Relaxed structures: SrRh2Sn2

Films of SrRh2Sn2 with (101) faces were cut to different thicknesses. Each has the bulk's composition, and bare surfaces. Indices refer to the conventional cell of the ordered crystal (I4/mmm). The in-plane lattice was held at the bulk's, and all atoms relaxed.

SrRh2Sn2 (I4/mmm), relaxed in PBEsol:
{"group": "I4/mmm", "cell": {"a": 4.399, "c": 11.424}, "sites": [["Rh", "4d", 0, 0.5, 0.25], ["Sn", "4e", 0, 0, 0.3695], ["Sr", "2a", 0, 0, 0]]}

SrRh2Sn2 (I4/mmm), relaxed in r2SCAN+SOC:
{"group": "I4/mmm", "cell": {"a": 4.439, "c": 11.504}, "sites": [["Rh", "4d", 0, 0.5, 0.25], ["Sn", "4e", 0, 0, 0.3678], ["Sr", "2a", 0, 0, 0]]}

The (101) surface of SrRh2Sn2 (I4/mmm), 4.1 Å film, relaxed in r2SCAN:
5
Lattice="6.5543 -0.002 0 -1.5022 4.1776 0 0 0 16.0337" pbc="T T F"
Sn 0.467 2.527 6.13
Rh 1.725 0.62 7.312
Sr 3.551 3.636 8.017
Rh 0.325 2.476 8.722
Sn 1.584 0.57 9.904

The (101) surface of SrRh2Sn2 (I4/mmm), 4.1 Å film, relaxed in PBEsol:
5
Lattice="6.5039 0.0015 0 -1.4884 4.1391 0 0 0 16.0337" pbc="T T F"
Sn 0.491 2.514 6.103
Rh 1.705 0.613 7.334
Sr 3.526 3.605 8.017
Rh 0.331 2.456 8.699
Sn 1.546 0.556 9.931

The (101) surface of SrRh2Sn2 (I4/mmm), 4.1 Å film, relaxed in r2SCAN+SOC:
5
Lattice="6.5528 -0.0025 0 -1.5021 4.1774 0 0 0 16.0337" pbc="T T F"
Sn 0.456 2.523 6.133
Rh 1.732 0.623 7.311
Sr 3.55 3.635 8.017
Rh 0.318 2.473 8.723
Sn 1.594 0.573 9.9

The (101) surface of SrRh2Sn2 (I4/mmm), 8.2 Å film, relaxed in r2SCAN:
10
Lattice="6.5543 -0.002 0 -1.5022 4.1776 0 0 0 20.1392" pbc="T T F"
Sn 0.276 2.458 6.274
Rh 1.437 0.517 7.271
Sr 3.561 3.639 7.79
Rh 0.324 2.475 9.005
Sn 2.226 0.8 9.686
Sn 4.878 1.754 10.453
Rh 0.226 0.081 11.135
Sr 2.041 3.093 12.349
Rh 5.667 2.038 12.868
Sn 0.274 0.099 13.865

The (101) surface of SrRh2Sn2 (I4/mmm), 8.2 Å film, relaxed in PBEsol:
10
Lattice="6.5039 0.0015 0 -1.4884 4.1391 0 0 0 20.1392" pbc="T T F"
Sn 0.279 2.438 6.259
Rh 1.411 0.507 7.292
Sr 3.548 3.613 7.829
Rh 0.318 2.452 8.994
Sn 2.217 0.797 9.694
Sn 4.834 1.738 10.445
Rh 0.229 0.082 11.145
Sr 2.014 3.062 12.311
Rh 5.64 2.028 12.847
Sn 0.268 0.096 13.88

The (101) surface of SrRh2Sn2 (I4/mmm), 8.2 Å film, relaxed in r2SCAN+SOC:
10
Lattice="6.5528 -0.0025 0 -1.5021 4.1774 0 0 0 20.1392" pbc="T T F"
Sn 0.272 2.456 6.273
Rh 1.442 0.518 7.27
Sr 3.558 3.638 7.788
Rh 0.324 2.475 9.003
Sn 2.225 0.8 9.686
Sn 4.877 1.754 10.453
Rh 0.226 0.081 11.136
Sr 2.043 3.093 12.351
Rh 5.661 2.036 12.87
Sn 0.278 0.1 13.866

The (101) surface of SrRh2Sn2 (I4/mmm), 12.3 Å film, relaxed in r2SCAN:
15
Lattice="6.5543 -0.002 0 -1.5022 4.1776 0 0 0 24.2447" pbc="T T F"
Sn 0.253 2.45 6.279
Rh 1.7 0.611 7.159
Sr 3.63 3.664 7.728
Rh 0.33 2.478 8.977
Sn 2.248 0.808 9.609
Sn 4.936 1.775 10.565
Rh 0.271 0.098 11.104
Sr 2.051 3.096 12.122
Rh 5.332 1.917 13.141
Sn 0.668 0.24 13.68
Sn 3.355 1.206 14.636
Rh 3.771 3.715 15.268
Sr 0.471 2.528 16.517
Rh 3.904 1.404 17.085
Sn 3.848 3.743 17.966

The (101) surface of SrRh2Sn2 (I4/mmm), 12.3 Å film, relaxed in PBEsol:
15
Lattice="6.5039 0.0015 0 -1.4884 4.1391 0 0 0 24.2447" pbc="T T F"
Sn 0.354 2.465 6.227
Rh 1.527 0.549 7.228
Sr 3.647 3.649 7.831
Rh 0.313 2.45 8.985
Sn 2.238 0.805 9.639
Sn 4.879 1.754 10.562
Rh 0.266 0.096 11.122
Sr 2.037 3.069 12.122
Rh 5.295 1.904 13.122
Sn 0.683 0.246 13.683
Sn 3.324 1.195 14.605
Rh 3.76 3.689 15.26
Sr 0.426 2.49 16.414
Rh 4.034 1.451 17.016
Sn 3.719 3.674 18.018

The (101) surface of SrRh2Sn2 (I4/mmm), 12.3 Å film, relaxed in r2SCAN+SOC:
15
Lattice="6.5528 -0.0025 0 -1.5021 4.1774 0 0 0 24.2447" pbc="T T F"
Sn 0.237 2.444 6.283
Rh 1.7 0.611 7.16
Sr 3.622 3.661 7.725
Rh 0.331 2.478 8.977
Sn 2.25 0.809 9.609
Sn 4.934 1.774 10.565
Rh 0.272 0.098 11.103
Sr 2.05 3.096 12.122
Rh 5.33 1.917 13.141
Sn 0.668 0.24 13.68
Sn 3.353 1.206 14.635
Rh 3.769 3.714 15.267
Sr 0.478 2.531 16.519
Rh 3.902 1.403 17.085
Sn 3.863 3.748 17.961
